Computed properties of WMoSn (I4/mmm)

The starting structure is a calculated one from the Alexandria database (agm001026441).

Method
Structure relaxed by r2SCAN in our DFT code. Relaxed separately: the hybrid HSE06 (our DFT code), PBEsol (our DFT code) and the machine-learned potential SevenNet-0.

Computing times, on virtual CPUs of a shared AMD EPYC server
Method | k-points | One run
r2SCAN (our DFT code) | 11×11×11 | 59 s on 1 CPU
PBEsol (our DFT code) | 11×11×11 | 49 s on 1 CPU
OFR2 (VASP) | 11×11×11 | not given
r2SCAN+rVV10 (VASP) | 11×11×11 | not given
HSE06 (our DFT code) | 9×9×9 | 40 s on 8 CPUs
SevenNet-0 | n/a | under 1 s on 1 CPU
PBEsol+DMFT (w2dynamics) | 12×12×12 | not given
One run is the wall time to compute the 6-atom cell from scratch, at fixed geometry with those k-points, plus any analysis of its bands, orbitals and charges, which differs between methods. DMFT's k-points and times are for primitive cells, which can have fewer atoms, and one run covers its bands and all the iterations of its loop.

HSE06 tends to make a metal's bands too wide and its moments too large, so a GGA is often nearer to measurement. The density of states is a broadened average over interpolated bands, and can be 20% or more from the value at the Fermi level itself.

Structure
The crystal is tetragonal (I4/mmm). Its primitive cell in extended XYZ format, in Å:
6
Lattice="0 -3.1963 0 -3.1963 0 0 1.5982 -1.5982 -10.9707" pbc="T T T"
Mo -1.598 -1.598 -3.228
Mo 0 -3.196 -7.743
Sn -1.598 -1.598 -9.544
Sn 0 -3.196 -1.427
W -1.598 -1.598 -6.307
W 0 -3.196 -4.664

Stability
At 0 K, r2SCAN finds no imaginary vibration at the zone centre, though SevenNet-0 finds it unstable, with imaginary vibration at the zone centre (down to 26i cm⁻¹). In r2SCAN it is unstable against its elements.

Properties
Property | r2SCAN | HSE06 | PBEsol | SevenNet-0
Formation energy (eV/atom) | 0.040 | 0.030 | −0.003 | 0.061
Volume per atom (Å³) | 18.68 | 18.46 | 18.37 | 19.95
Bulk modulus (GPa) | n/a | 180 | 167 | n/a
Density of states at E_F (states/eV per atom) | 0.30 | 0.22 | 0.34 | n/a
Shear modulus (GPa) | n/a | 108 | 93 | n/a
Debye temperature from elasticity (K) | n/a | 376 | 350 | n/a
Highest phonon at Γ (cm⁻¹) | 253 | 261 | 250 | 176

It has no band gap in r2SCAN, and the states at the Fermi level are mainly Mo d and W d. It has none in HSE06 either. Dynamical mean-field theory (PBEsol+DMFT in w2dynamics; U = 3.2 eV and J = 0.53 eV on Mo d) describes the paramagnet at 600 K. Such results depend on U and J. The paramagnet is a Fermi liquid. It has a mass enhancement of 1.1 and no large unscreened d moment.